Relaxed structures: WMoS3Te

In WMoS3Te, one Te atom in 4 was replaced by Sb or Bi. All runs used one cell of 24 atoms, in which the atoms and the lattice relaxed.

Sb substituting for Te in WMoS3Te (P3m1), 1 in 4, spin-polarized, relaxed in PBE+D3(BJ) (GPAW):
{"group": "P3m1", "cell": {"a": 6.424, "c": 12.551}, "sites": [["Mo", "1c", "2/3", "1/3", 0.2294], ["Mo", "3d", 0.1647, 0.3294, 0.2288], ["S", "1a", 0, 0, 0.1079], ["S", "1c", "2/3", "1/3", 0.6337], ["S", "1c", "2/3", "1/3", 0.8816], ["S", "3d", 0.0006, 0.5003, 0.1096], ["S", "3d", 0.1666, 0.3332, 0.8816], ["S", "3d", 0.1668, 0.3337, 0.6337], ["Sb", "1a", 0, 0, 0.3967], ["Te", "3d", 0.0005, 0.5003, 0.3863], ["W", "1a", 0, 0, 0.7575], ["W", "3d", 0.0001, 0.5, 0.7577]]}
